Computed properties of In3Y4Fe2 (P2/m)

This crystal was modelled from Mg3Y4Fe2 (P2/m) by replacing Mg by In.

How was it computed?
Structure relaxed by r2SCAN in our DFT code. Relaxed separately: the hybrid HSE06 (our DFT code), PBEsol (our DFT code) and the machine-learned potential MACE-MPA-0.

Computing times, on virtual CPUs of a shared Intel Xeon server
Method | k-points | One run
r2SCAN (our DFT code) | 4×8×4 | 93 s on 2 CPUs
PBEsol (our DFT code) | 4×8×4 | 2.9 min on 1 CPU
r2SCAN+SOC (VASP) | 4×8×4 | not given
MS-B86bl (VASP) | 4×8×4 | not given
r2SCAN (our DFT code, second run) | 4×8×4 | 1.9 min on 2 CPUs
HSE06 (our DFT code) | 4×8×4 | 3.1 min on 12 CPUs
MACE-MPA-0 | n/a | under 1 s on 1 CPU
PBEsol+DMFT (w2dynamics) | 10×6×4 | not given
One run is the wall time to compute the 9-atom cell from scratch, at fixed geometry with those k-points, plus any analysis of its bands, orbitals and charges, which differs between methods. DMFT's k-points and times are for primitive cells, which can have fewer atoms, and one run covers its bands and all the iterations of its loop.

r2SCAN tends to overstate a metal's moments. HSE06 tends to make a metal's bands too wide and its moments too large, so a GGA is often nearer to measurement. The density of states is a broadened average over interpolated bands, and can be 20% or more from the value at the Fermi level itself. Bulk In3Y4Fe2 was computed with parallel spins. At its relaxed geometry under PBEsol, one antiparallel start ends within 15 meV per magnetic atom, so the true order is left open. That test may not hold for r2SCAN, which finds much larger moments.

Where are the atoms?
The crystal is monoclinic, P2/m (No. 10), with a = 7.367 Å, b = 3.686 Å, c = 8.235 Å, β = 107.2°. Its sites are In 1b (0, 1/2, 0), 2n (0.300, 1/2, 0.518); Fe 2n (0.645, 1/2, 0.096); Y 2m (0.078, 0, 0.717), 2m (0.386, 0, 0.191).

What does the calculation predict?
Property | r2SCAN | HSE06 | PBEsol | MACE-MPA-0
Formation energy (eV/atom) | −0.372 | n/a | −0.357 | −0.318
Spin moment per atom (μB) | 0.34 | 0.43 | 0.28 | n/a
Volume per atom (Å³) | 23.73 | n/a | 22.47 | 23.84
Bulk modulus (GPa) | 62 | n/a | 67 | 57
Density of states at E_F (states/eV per atom) | 0.62 | 0.44 | 0.74 | n/a
Shear modulus (GPa) | 33 | n/a | 33 | 32
Debye temperature from elasticity (K) | 262 | n/a | 262 | 261
Highest phonon at Γ (cm⁻¹) | n/a | n/a | 280 | 263

It has no band gap in r2SCAN, and the states at the Fermi level are mainly Y d and Fe d. It has none in HSE06 either. Dynamical mean-field theory (PBEsol+DMFT in w2dynamics; U = 6.6 eV and J = 0.82 eV on Fe d) describes the paramagnet at 600 K. Such results depend on U and J. The paramagnet is a metal whose quasiparticles are damped, so its mass enhancement is rough. It has a mass enhancement of 2.2 and unscreened d moments of up to 1.3 μB.

What is known of its stability?
At 0 K, PBEsol finds no imaginary vibration at the zone centre.